Cubic ScZrGa4 from first principles

The starting structure is a calculated one from the Alexandria database (agm001184377).

How was it computed?
The geometry is from r2SCAN (our DFT code, 500 eV cutoff) under symmetry constraints. Values from the hybrid HSE06 (our DFT code) follow a separate relaxation.

Computing times, on virtual CPUs of a shared AMD EPYC server
Method | k-points | One run
r2SCAN (our DFT code) | 9×9×9 | 35 s on 1 CPU
r2SCAN+SOC (our DFT code) | 9×9×9 | 64 s on 1 CPU
r2SCAN-L (VASP) | 9×9×9 | not given
HSE06 (our DFT code) | 7×7×7 | 58 s on 4 CPUs
One run is the wall time to compute the 6-atom cell from scratch, at fixed geometry with those k-points, plus any analysis of its bands, orbitals and charges, which differs between methods.

The plasma energy is the unscreened one, from the bands' slopes on the Fermi surface, which was sampled on a fine grid of its own, and not on the k-mesh. It is not the plasmon's energy, which is shifted by transitions between bands. Among metals that have been measured, Drude fits to optical data mostly come within 10% of such values for simple and noble metals. They are up to about 40% lower for transition metals and their compounds, and lower still for strongly correlated ones. The resistivity is only the part that phonons cause in a perfect, ordered crystal, by the Boltzmann equation with harmonic phonons and no thermal expansion. ABINIT's is scaled to our DFT code's PBEsol plasma energy. In tests, half of 74 compounds measured 1.1 to 2 times r2SCAN's value, or 1.2 to 2.1 times PBEsol's, in part from their defects. A quarter measured more, carbides often several times as much, and a few about a third less than was computed. HSE06 tends to make a metal's bands too wide and its moments too large, so a GGA is often nearer to measurement.

Where are the atoms?
The crystal is cubic (F-43m). Its primitive cell in extended XYZ format, in Å:
6
Lattice="0 3.7133 3.7133 3.7133 0 3.7133 3.7133 3.7133 0" pbc="T T T"
Sc 0 0 0
Ga 4.641 2.785 4.641
Ga 4.641 4.641 2.785
Ga 2.785 2.785 2.785
Ga 2.785 4.641 4.641
Zr 5.57 5.57 5.57

What is known of its stability?
At 0 K, r2SCAN finds no imaginary vibration in a supercell of 48 atoms.

What does the calculation predict?
Property | Method and value
Formation energy (eV/atom) | r2SCAN gives −0.554, HSE06 gives −0.557
Volume per atom (Å³) | r2SCAN gives 17.07, HSE06 gives 17.21
Resistivity from phonons at 300 K (mean over directions), in μΩ cm | r2SCAN gives 26.8
Drude plasma energy (mean over directions), in eV | r2SCAN gives 2.49

It has no band gap in r2SCAN, and the states at the Fermi level are mainly Zr d and Sc d. It has none in HSE06 either. In ABINIT, PBEsol gives a resistivity from phonons at 300 K (mean over directions) of 30.0 μΩ cm (while in our DFT code it gives 27.6 μΩ cm).